Relaxed structures: TaNbC2

In TaNbC2, one C atom in 16 (next to 6 Ta) was replaced by B, O or As. All runs used one cell of 32 atoms, in which the atoms and the lattice relaxed.

B substituting for C (next to 6 Ta) in TaNbC2 (P-6m2), 1 in 16, relaxed in PBE (Quantum ESPRESSO):
{"group": "P-6m2", "cell": {"a": 6.3, "c": 10.763}, "sites": [["B", "1a", 0, 0, 0], ["C", "1d", "1/3", "2/3", 0.5], ["C", "2i", "2/3", "1/3", 0.2498], ["C", "3j", 0.0001, 0.5, 0], ["C", "3k", 0.3331, 0.1665, 0.5], ["C", "6n", 0.1667, 0.3333, 0.2484], ["Nb", "2g", 0, 0, 0.366], ["Nb", "6n", 0.0006, 0.5003, 0.3661], ["Ta", "2h", "1/3", "2/3", 0.1341], ["Ta", "6n", 0.3358, 0.1679, 0.1351]]}

O substituting for C (next to 6 Ta) in TaNbC2 (P-6m2), 1 in 16, relaxed in PBE (Quantum ESPRESSO):
{"group": "P-6m2", "cell": {"a": 6.299, "c": 10.705}, "sites": [["C", "1d", "1/3", "2/3", 0.5], ["C", "2i", "2/3", "1/3", 0.2515], ["C", "3j", 0.5015, 0.0031, 0], ["C", "3k", 0.3326, 0.1663, 0.5], ["C", "6n", 0.1664, 0.3328, 0.2472], ["Nb", "2g", 0, 0, 0.364], ["Nb", "6n", 0.5002, 0.0003, 0.3655], ["O", "1a", 0, 0, 0], ["Ta", "2h", "1/3", "2/3", 0.1351], ["Ta", "6n", 0.3453, 0.1727, 0.1367]]}
